Relaxed structures: SnGe4S3Te2

A uniaxial stress strained SnGe4S3Te2 along [1-100]. Positive strain is tensile. Indices refer to the conventional cell of the ordered crystal (R3m). The atoms and the rest of the lattice relaxed, so that the only stress is the imposed one.

SnGe4S3Te2 (R3m), -1.5% uniaxial strain along [1-100], relaxed in rev-vdW-DF2 (VASP):
{"group": "Cm", "cell": {"a": 6.872, "b": 4.049, "c": 17.442, "beta": 98.23}, "sites": [["Ge", "2a", 0.0974, 0.5, 0.8069], ["Ge", "2a", 0.2037, 0, 0.6285], ["Ge", "2a", 0.3027, 0.5, 0.4114], ["Ge", "2a", 0.4961, 0.5, 0.9855], ["S", "2a", 0.1033, 0, 0.3022], ["S", "2a", 0.2941, 0, 0.8773], ["S", "2a", 0.4012, 0.5, 0.6979], ["Sn", "2a", 0.4068, 0, 0.2188], ["Te", "2a", 0.0028, 0.5, 0.504], ["Te", "2a", 0.1954, 0.5, 0.078]]}

SnGe4S3Te2 (R3m), -3% uniaxial strain along [1-100], relaxed in rev-vdW-DF2 (VASP):
{"group": "Cm", "cell": {"a": 6.767, "b": 4.067, "c": 17.59, "beta": 98.6}, "sites": [["Ge", "2a", 0.0973, 0.5, 0.8068], ["Ge", "2a", 0.2016, 0, 0.6285], ["Ge", "2a", 0.3022, 0.5, 0.4118], ["Ge", "2a", 0.4976, 0.5, 0.9858], ["S", "2a", 0.1032, 0, 0.3021], ["S", "2a", 0.2951, 0, 0.877], ["S", "2a", 0.4008, 0.5, 0.6977], ["Sn", "2a", 0.4064, 0, 0.219], ["Te", "2a", 0.0025, 0.5, 0.5039], ["Te", "2a", 0.1968, 0.5, 0.0778]]}

SnGe4S3Te2 (R3m), -4.5% uniaxial strain along [1-100], relaxed in rev-vdW-DF2 (VASP):
{"group": "Cm", "cell": {"a": 6.663, "b": 4.085, "c": 17.749, "beta": 99.01}, "sites": [["Ge", "2a", 0.0978, 0.5, 0.807], ["Ge", "2a", 0.2003, 0, 0.6286], ["Ge", "2a", 0.3016, 0.5, 0.4122], ["Ge", "2a", 0.4993, 0.5, 0.986], ["S", "2a", 0.1025, 0, 0.302], ["S", "2a", 0.2959, 0, 0.8767], ["S", "2a", 0.4003, 0.5, 0.6975], ["Sn", "2a", 0.4059, 0, 0.2193], ["Te", "2a", 0.0017, 0.5, 0.5038], ["Te", "2a", 0.1982, 0.5, 0.0774]]}

SnGe4S3Te2 (R3m), -4.5% uniaxial strain along [1-100], other dimensions held, relaxed in rev-vdW-DF2 (VASP):
{"group": "Cm", "cell": {"a": 6.662, "b": 4.028, "c": 17.303, "beta": 97.37}, "sites": [["Ge", "2a", 0.1942, 0, 0.5892], ["Ge", "2a", 0.2964, 0.5, 0.3722], ["Ge", "2a", 0.3992, 0, 0.1945], ["Ge", "2a", 0.4995, 0.5, 0.0161], ["S", "2a", 0.1025, 0, 0.3007], ["S", "2a", 0.2073, 0.5, 0.1222], ["S", "2a", 0.3994, 0.5, 0.6961], ["Sn", "2a", 0.0926, 0.5, 0.7821], ["Te", "2a", 0.3059, 0, 0.9217], ["Te", "2a", 0.4995, 0, 0.4947]]}
